Relaxed structures: Cd8S3Se5

One point defect at a time was put into Cd8S3Se5: S vacancy (site 3 of 3); Se vacancy (site 1 of 5). The perfect cell has 48 atoms. Its lattice was held, and the atoms relaxed.

Cd8S3Se5 (P3m1), relaxed in HSE06:
{"group": "P3m1", "cell": {"a": 4.279, "c": 27.904}, "sites": [["Cd", "1b", "1/3", "2/3", 0.123], ["Cd", "1b", "1/3", "2/3", 0.3706], ["Cd", "1b", "1/3", "2/3", 0.6282], ["Cd", "1b", "1/3", "2/3", 0.8756], ["Cd", "1c", "2/3", "1/3", 0.0044], ["Cd", "1c", "2/3", "1/3", 0.2519], ["Cd", "1c", "2/3", "1/3", 0.4994], ["Cd", "1c", "2/3", "1/3", 0.7468], ["S", "1b", "1/3", "2/3", 0.7196], ["S", "1c", "2/3", "1/3", 0.0959], ["S", "1c", "2/3", "1/3", 0.3434], ["Se", "1b", "1/3", "2/3", 0.2186], ["Se", "1b", "1/3", "2/3", 0.4661], ["Se", "1b", "1/3", "2/3", 0.971], ["Se", "1c", "2/3", "1/3", 0.5948], ["Se", "1c", "2/3", "1/3", 0.8424]]}

A neutral S vacancy (site 3 of 3) in Cd8S3Se5 (P3m1), 48-atom cell, relaxed in HSE06:
{"group": "P31m", "cell": {"a": 7.411, "c": 27.904}, "sites": [["Cd", "1a", 0, 0, 0.1255], ["Cd", "1a", 0, 0, 0.344], ["Cd", "1a", 0, 0, 0.628], ["Cd", "1a", 0, 0, 0.8779], ["Cd", "2b", "1/3", "2/3", 0.1312], ["Cd", "2b", "1/3", "2/3", 0.3747], ["Cd", "2b", "1/3", "2/3", 0.625], ["Cd", "2b", "1/3", "2/3", 0.8776], ["Cd", "3c", 0, 0.3183, 0.2602], ["Cd", "3c", 0, 0.3271, 0.4951], ["Cd", "3c", 0, 0.3338, 0.7468], ["Cd", "3c", 0, 0.3371, 0.9985], ["S", "2b", "1/3", "2/3", 0.282], ["S", "3c", 0, 0.334, 0.9065], ["S", "3c", 0, 0.3351, 0.6548], ["Se", "1a", 0, 0, 0.0308], ["Se", "1a", 0, 0, 0.5325], ["Se", "1a", 0, 0, 0.7815], ["Se", "2b", "1/3", "2/3", 0.0345], ["Se", "2b", "1/3", "2/3", 0.5285], ["Se", "2b", "1/3", "2/3", 0.7816], ["Se", "3c", 0, 0.3124, 0.399], ["Se", "3c", 0, 0.3265, 0.1639]]}

A neutral S vacancy (site 3 of 3) in Cd8S3Se5 (P3m1), 48-atom cell, relaxed in PBEsol:
{"group": "P31m", "cell": {"a": 7.332, "c": 27.635}, "sites": [["Cd", "1a", 0, 0, 0.1252], ["Cd", "1a", 0, 0, 0.3407], ["Cd", "1a", 0, 0, 0.6282], ["Cd", "1a", 0, 0, 0.8783], ["Cd", "2b", "1/3", "2/3", 0.1328], ["Cd", "2b", "1/3", "2/3", 0.3742], ["Cd", "2b", "1/3", "2/3", 0.6242], ["Cd", "2b", "1/3", "2/3", 0.8778], ["Cd", "3c", 0, 0.3114, 0.2618], ["Cd", "3c", 0, 0.3257, 0.494], ["Cd", "3c", 0, 0.3339, 0.7464], ["Cd", "3c", 0, 0.3386, 0.9989], ["S", "2b", "1/3", "2/3", 0.2818], ["S", "3c", 0, 0.3343, 0.9068], ["S", "3c", 0, 0.3357, 0.6543], ["Se", "1a", 0, 0, 0.0306], ["Se", "1a", 0, 0, 0.5325], ["Se", "1a", 0, 0, 0.7817], ["Se", "2b", "1/3", "2/3", 0.0359], ["Se", "2b", "1/3", "2/3", 0.5275], ["Se", "2b", "1/3", "2/3", 0.7817], ["Se", "3c", 0, 0.3083, 0.3978], ["Se", "3c", 0, 0.3247, 0.1652]]}

A neutral S vacancy (site 3 of 3) in Cd8S3Se5 (P3m1), 48-atom cell, relaxed in r2SCAN:
{"group": "P31m", "cell": {"a": 7.4, "c": 27.859}, "sites": [["Cd", "1a", 0, 0, 0.1252], ["Cd", "1a", 0, 0, 0.3413], ["Cd", "1a", 0, 0, 0.6282], ["Cd", "1a", 0, 0, 0.8782], ["Cd", "2b", "1/3", "2/3", 0.1324], ["Cd", "2b", "1/3", "2/3", 0.3745], ["Cd", "2b", "1/3", "2/3", 0.6244], ["Cd", "2b", "1/3", "2/3", 0.8777], ["Cd", "3c", 0, 0.3132, 0.2613], ["Cd", "3c", 0, 0.3261, 0.4943], ["Cd", "3c", 0, 0.3339, 0.7466], ["Cd", "3c", 0, 0.3383, 0.9988], ["S", "2b", "1/3", "2/3", 0.2818], ["S", "3c", 0, 0.3342, 0.9067], ["S", "3c", 0, 0.3355, 0.6545], ["Se", "1a", 0, 0, 0.0306], ["Se", "1a", 0, 0, 0.5325], ["Se", "1a", 0, 0, 0.7816], ["Se", "2b", "1/3", "2/3", 0.0355], ["Se", "2b", "1/3", "2/3", 0.5277], ["Se", "2b", "1/3", "2/3", 0.7816], ["Se", "3c", 0, 0.3097, 0.3982], ["Se", "3c", 0, 0.3251, 0.1648]]}

A neutral Se vacancy (site 1 of 5) in Cd8S3Se5 (P3m1), 48-atom cell, relaxed in HSE06:
{"group": "P31m", "cell": {"a": 7.411, "c": 27.904}, "sites": [["Cd", "1a", 0, 0, 0.1229], ["Cd", "1a", 0, 0, 0.3735], ["Cd", "1a", 0, 0, 0.6296], ["Cd", "1a", 0, 0, 0.856], ["Cd", "2b", "1/3", "2/3", 0.1198], ["Cd", "2b", "1/3", "2/3", 0.3727], ["Cd", "2b", "1/3", "2/3", 0.6382], ["Cd", "2b", "1/3", "2/3", 0.8745], ["Cd", "3c", 0, 0.2866, 0.7562], ["Cd", "3c", 0, 0.3274, 0.9897], ["Cd", "3c", 0, 0.3334, 0.252], ["Cd", "3c", 0, 0.3388, 0.5041], ["S", "1a", 0, 0, 0.281], ["S", "2b", "1/3", "2/3", 0.2807], ["S", "3c", 0, 0.3226, 0.8975], ["S", "3c", 0, 0.3241, 0.6638], ["Se", "1a", 0, 0, 0.0269], ["Se", "1a", 0, 0, 0.5349], ["Se", "2b", "1/3", "2/3", 0.0234], ["Se", "2b", "1/3", "2/3", 0.5407], ["Se", "2b", "1/3", "2/3", 0.7791], ["Se", "3c", 0, 0.3345, 0.4078], ["Se", "3c", 0, 0.3355, 0.1555]]}

A neutral Se vacancy (site 1 of 5) in Cd8S3Se5 (P3m1), 48-atom cell, relaxed in PBEsol:
{"group": "P31m", "cell": {"a": 7.332, "c": 27.635}, "sites": [["Cd", "1a", 0, 0, 0.1227], ["Cd", "1a", 0, 0, 0.3739], ["Cd", "1a", 0, 0, 0.6296], ["Cd", "1a", 0, 0, 0.8521], ["Cd", "2b", "1/3", "2/3", 0.1186], ["Cd", "2b", "1/3", "2/3", 0.3728], ["Cd", "2b", "1/3", "2/3", 0.6406], ["Cd", "2b", "1/3", "2/3", 0.8736], ["Cd", "3c", 0, 0.2772, 0.7579], ["Cd", "3c", 0, 0.326, 0.9882], ["Cd", "3c", 0, 0.3334, 0.2519], ["Cd", "3c", 0, 0.3407, 0.5049], ["S", "1a", 0, 0, 0.2811], ["S", "2b", "1/3", "2/3", 0.2807], ["S", "3c", 0, 0.3199, 0.8959], ["S", "3c", 0, 0.322, 0.6654], ["Se", "1a", 0, 0, 0.0267], ["Se", "1a", 0, 0, 0.5351], ["Se", "2b", "1/3", "2/3", 0.022], ["Se", "2b", "1/3", "2/3", 0.5426], ["Se", "2b", "1/3", "2/3", 0.7781], ["Se", "3c", 0, 0.3349, 0.4086], ["Se", "3c", 0, 0.3363, 0.1552]]}

A neutral Se vacancy (site 1 of 5) in Cd8S3Se5 (P3m1), 48-atom cell, relaxed in r2SCAN:
{"group": "P31m", "cell": {"a": 7.4, "c": 27.859}, "sites": [["Cd", "1a", 0, 0, 0.1229], ["Cd", "1a", 0, 0, 0.3739], ["Cd", "1a", 0, 0, 0.6294], ["Cd", "1a", 0, 0, 0.8526], ["Cd", "2b", "1/3", "2/3", 0.119], ["Cd", "2b", "1/3", "2/3", 0.3728], ["Cd", "2b", "1/3", "2/3", 0.6399], ["Cd", "2b", "1/3", "2/3", 0.8741], ["Cd", "3c", 0, 0.2806, 0.7574], ["Cd", "3c", 0, 0.3262, 0.9888], ["Cd", "3c", 0, 0.3334, 0.2519], ["Cd", "3c", 0, 0.3403, 0.5047], ["S", "1a", 0, 0, 0.2811], ["S", "2b", "1/3", "2/3", 0.2807], ["S", "3c", 0, 0.3202, 0.8964], ["S", "3c", 0, 0.3225, 0.6649], ["Se", "1a", 0, 0, 0.0269], ["Se", "1a", 0, 0, 0.5349], ["Se", "2b", "1/3", "2/3", 0.0224], ["Se", "2b", "1/3", "2/3", 0.542], ["Se", "2b", "1/3", "2/3", 0.7786], ["Se", "3c", 0, 0.3348, 0.4083], ["Se", "3c", 0, 0.3361, 0.1553]]}
